Rb4NaAgLi2Te4 (I-42m)

This crystal was derived from Rb2NaLiTe2 (P-4m2) by replacing 50% of the Na by Ag in an ordered pattern.

Method
VASP relaxed the cell in PBEsol, with PBE PAW potentials (Li_sv, Na_pv, Rb_sv, Ag, Te), a 520 eV cutoff, Gaussian smearing of 0.02 eV. A copy was also relaxed with the hybrid HSE06 (VASP) and the machine-learned potential PET-MAD-S 1.6.

Computing times, on virtual CPUs of a shared Intel Xeon server
Method | k-points | One run
PBEsol (VASP) | 4×4×4 | not given
r2SCAN (GPAW) | 4×4×4 | 4.5 min on 8 CPUs
MGGAC (VASP) | 4×4×4 | not given
Hartree-Fock (VASP) | 2×2×2 | not given
HSE06 (VASP) | 3×3×3 | not given
PET-MAD-S 1.6 | n/a | under 1 s on 1 CPU
One run is the wall time to compute the 12-atom cell from scratch, at fixed geometry with those k-points, plus any analysis of its bands, orbitals and charges, which differs between methods. Semilocal runs correct the energies, forces and stresses of HSE06 (VASP) for a coarse k-mesh, and a single run's time leaves them out.

Spin-orbit coupling is left out of the properties listed below, though the crystal holds Te. The HSE06 k-mesh is coarse, which can put its gap about 0.05 eV off.

Properties
Property | Method and value
Band gap (eV) | PBEsol gives 1.67, HSE06 gives 2.51
Formation energy (eV/atom) | PBEsol gives −0.918, HSE06 gives −1.052, PET-MAD-S 1.6 gives −1.125
Volume per atom (Å³) | PBEsol gives 32.75, HSE06 gives 34.14, PET-MAD-S 1.6 gives 33.62
Mean static permittivity | PBEsol gives 9.2
Bulk modulus (GPa) | PBEsol gives 20, PET-MAD-S 1.6 gives 21

In PBEsol the gap is nearly direct in this ordered cell; the valence edge is mainly Te p; the conduction edge is mainly Te s and Rb s. Hartree-Fock typically makes a semiconductor's gap 5.9 eV too wide. Hartree-Fock in the program VASP disagrees on the band gap, giving 8.11 eV.

Stability
At 0 K, PBEsol finds no imaginary vibration at the zone centre.

Structure
The crystal is tetragonal (I-42m). Its primitive cell in fractional coordinates:
a, b, c = 7.004, 7.004, 9.419 Å; α, β, γ = 111.83°, 111.83°, 90°
Li 0 0.5 0
Li 0.5 0 0
Ag 0 0 0
Na 0.5 0.5 0
Rb 0.4168 0.9191 0.3359
Rb 0.9191 0.4168 0.3359
Rb 0.0809 0.0809 0.6641
Rb 0.5832 0.5832 0.6641
Te 0.6596 0.1424 0.802
Te 0.1424 0.6596 0.802
Te 0.8576 0.8576 0.198
Te 0.3404 0.3404 0.198